Ta2WTi2 (I4mm)

This crystal was modelled from Ta2WMo2 (I4mm; itself made from Mo by substitution) by replacing Mo by Ti.

How was it computed?
Structure relaxed by r2SCAN in our DFT code. Relaxed separately: PBEsol (our DFT code).

Computing times, on virtual CPUs of a shared Intel Xeon server
Method | k-points | One run
r2SCAN (our DFT code) | 11×11×11 | 2.1 min on 1 CPU
PBEsol (our DFT code) | 11×11×11 | 96 s on 1 CPU
mBEEF (VASP) | 11×11×11 | not given
r2SCAN+SOC (our DFT code) | 11×11×11 | 3.2 min on 1 CPU
HSE06 (our DFT code) | 9×9×9 | 60 s on 8 CPUs
One run is the wall time to compute the 5-atom cell from scratch, at fixed geometry with those k-points, plus any analysis of its bands, orbitals and charges, which differs between methods.

A machine-learned potential finds that this structure, once disturbed, distorts and gains at least 8 meV per atom. The plasma energy is the unscreened one, from the bands' slopes on the Fermi surface, which was sampled on a fine grid of its own, and not on the k-mesh. It is not the plasmon's energy, which is shifted by transitions between bands. Among metals that have been measured, Drude fits to optical data mostly come within 10% of such values for simple and noble metals. They are up to about 40% lower for transition metals and their compounds, and lower still for strongly correlated ones. The mean over directions is a root mean square, and can be far from the value in any one direction: here the values in the basal plane and along c differ by a factor of up to 1.7. Spin-orbit coupling can matter with Ta and W: in tests on metals with 5d elements, it lowered the plasma energy by 5% typically and 17% at most. The product ρλ of resistivity and mean free path follows from the Fermi surface alone, which was sampled on a fine grid of its own, and not on the k-mesh. It assumes one mean free path λ for all electrons, and gives neither ρ nor λ by itself. The smaller it is, the less resistivity a thin film's or wire's surfaces add. As a guide to real films it is rough: among metals that have been measured, fits to resistivity against thickness match it for some, and are larger for most, at times tenfold. The mean over directions is a harmonic one, and can be far from the value in any one direction: here the values in the basal plane and along c differ by a factor of up to 2.5. Spin-orbit coupling can matter with Ta and W: in tests on W and Pt, it raised ρλ by 10 to 25%.

What does the calculation predict?
Formation energy (eV/atom): r2SCAN gives 0.078, PBEsol gives 0.058
Volume per atom (Å³): r2SCAN gives 17.09, PBEsol gives 16.62
Drude plasma energy (mean over directions), in eV: r2SCAN gives 5.87, PBEsol gives 6.03
Resistivity times mean free path, ρλ (mean over directions), in 10⁻¹⁶ Ω m²: r2SCAN gives 5.40, PBEsol gives 5.19

It has no band gap in r2SCAN, and the states at the Fermi level are mainly Ti d and Ta d. It has none in HSE06 either.

What is known of its stability?
At 0 K, PBEsol finds no imaginary vibration at the zone centre, though the machine-learned potential PET-OMat-S finds it unstable, with imaginary vibration in a supercell of 80 atoms (down to 73i cm⁻¹). In r2SCAN it is unstable against its elements.

Where are the atoms?
Tetragonal, I4mm (No. 107), with a = 3.211 Å, c = 16.574 Å
Ti 2a (0, 0, 0.0075), 2a (0, 0, 0.7978)
Ta 2a (0, 0, 0.4009), 2a (0, 0, 0.1933)
W 2a (0, 0, 0.6005)